Relaxed structures: WS2

In WS2, one W atom in 8 was replaced by Ag or Cd. All runs used one cell of 24 atoms, in which the atoms and the lattice relaxed.

Ag substituting for W in WS2 (P63/mmc), 1 in 8, spin-polarized, relaxed in r2SCAN+D3(BJ):
{"group": "P-6m2", "cell": {"a": 6.429, "c": 12.333}, "sites": [["Ag", "1a", 0, 0, 0], ["S", "2g", 0, 0, 0.3746], ["S", "2i", "2/3", "1/3", 0.1226], ["S", "6n", 0.1768, 0.3537, 0.1292], ["S", "6n", 0.5, 0.0001, 0.3747], ["W", "1f", "2/3", "1/3", 0.5], ["W", "3j", 0.0076, 0.5038, 0], ["W", "3k", 0.1667, 0.3333, 0.5]]}

Ag substituting for W in WS2 (P63/mmc), 1 in 8, spin-polarized, relaxed in rVV10:
{"group": "P-6m2", "cell": {"a": 6.524, "c": 12.405}, "sites": [["Ag", "1a", 0, 0, 0], ["S", "2g", 0, 0, 0.3734], ["S", "2i", "2/3", "1/3", 0.1238], ["S", "6n", 0.1771, 0.3543, 0.1307], ["S", "6n", 0.5001, 0.0002, 0.3736], ["W", "1f", "2/3", "1/3", 0.5], ["W", "3j", 0.0078, 0.5039, 0], ["W", "3k", "1/6", 0.3333, 0.5]]}

Cd substituting for W in WS2 (P63/mmc), 1 in 8, spin-polarized, relaxed in r2SCAN+D3(BJ):
{"group": "P-6m2", "cell": {"a": 6.467, "c": 12.288}, "sites": [["Cd", "1a", 0, 0, 0], ["S", "2g", 0, 0, 0.3747], ["S", "2i", "2/3", "1/3", 0.1223], ["S", "6n", 0.1778, 0.3557, 0.1303], ["S", "6n", 0.5, 0.0001, 0.3749], ["W", "1f", "2/3", "1/3", 0.5], ["W", "3j", 0.0093, 0.5047, 0], ["W", "3k", 0.1667, 0.3333, 0.5]]}

Cd substituting for W in WS2 (P63/mmc), 1 in 8, spin-polarized, relaxed in rVV10:
{"group": "P-6m2", "cell": {"a": 6.564, "c": 12.351}, "sites": [["Cd", "1a", 0, 0, 0], ["S", "2g", 0, 0, 0.3735], ["S", "2i", "2/3", "1/3", 0.1236], ["S", "6n", 0.178, 0.356, 0.1317], ["S", "6n", 0.5001, 0.0001, 0.3737], ["W", "1f", "2/3", "1/3", 0.5], ["W", "3j", 0.0089, 0.5044, 0], ["W", "3k", 0.1667, 0.3333, 0.5]]}
